Relaxed structures: MgMnGe

The outermost plane of Mg on both faces of a (001) film of MgMnGe was replaced by Al, Ga or Cd. The film has 12 atoms in its cell. They relaxed, at the in-plane lattice that an earlier step gave it.

A (001) film of MgMnGe, about 13 Å thick, spin-polarized, relaxed in PBEsol (VASP):
12
Lattice="3.8277 0 0 0 3.8277 0 0 0 23.7138" pbc="T T F"
Mg 0 1.914 6.577
Ge 1.914 0 7.072
Mn 0 0 8.638
Mn 1.914 1.914 8.638
Ge 0 1.914 10.161
Mg 1.914 0 10.775
Mg 0 1.914 12.939
Ge 1.914 0 13.552
Mn 0 0 15.075
Mn 1.914 1.914 15.075
Ge 0 1.914 16.642
Mg 1.914 0 17.137

A (001) film of MgMnGe, about 13 Å thick, with Al for the outermost Mg, spin-polarized, relaxed in PBEsol (VASP):
12
Lattice="3.8277 0 0 0 3.8277 0 0 0 23.5591" pbc="T T F"
Ge 1.914 0 6.78
Al 0 1.914 6.783
Mn 0 0 8.535
Mn 1.914 1.914 8.535
Ge 0 1.914 10.106
Mg 1.914 0 10.677
Mg 0 1.914 12.882
Ge 1.914 0 13.454
Mn 0 0 15.025
Mn 1.914 1.914 15.025
Al 1.914 0 16.776
Ge 0 1.914 16.779

A (001) film of MgMnGe, about 13 Å thick, with Ga for the outermost Mg, spin-polarized, relaxed in PBEsol (VASP):
12
Lattice="3.8277 0 0 0 3.8277 0 0 0 23.5591" pbc="T T F"
Ge 1.914 0 6.733
Ga 0 1.914 6.767
Mn 0 0 8.529
Mn 1.914 1.914 8.529
Ge 0 1.914 10.104
Mg 1.914 0 10.676
Mg 0 1.914 12.883
Ge 1.914 0 13.455
Mn 0 0 15.03
Mn 1.914 1.914 15.03
Ga 1.914 0 16.792
Ge 0 1.914 16.826

A (001) film of MgMnGe, about 13 Å thick, with Cd for the outermost Mg, spin-polarized, relaxed in PBEsol (VASP):
12
Lattice="3.8277 0 0 0 3.8277 0 0 0 23.5591" pbc="T T F"
Cd 0 1.914 6.459
Ge 1.914 0 6.968
Mn 0 0 8.562
Mn 1.914 1.914 8.562
Ge 0 1.914 10.093
Mg 1.914 0 10.693
Mg 0 1.914 12.866
Ge 1.914 0 13.466
Mn 0 0 14.997
Mn 1.914 1.914 14.997
Ge 0 1.914 16.591
Cd 1.914 0 17.1
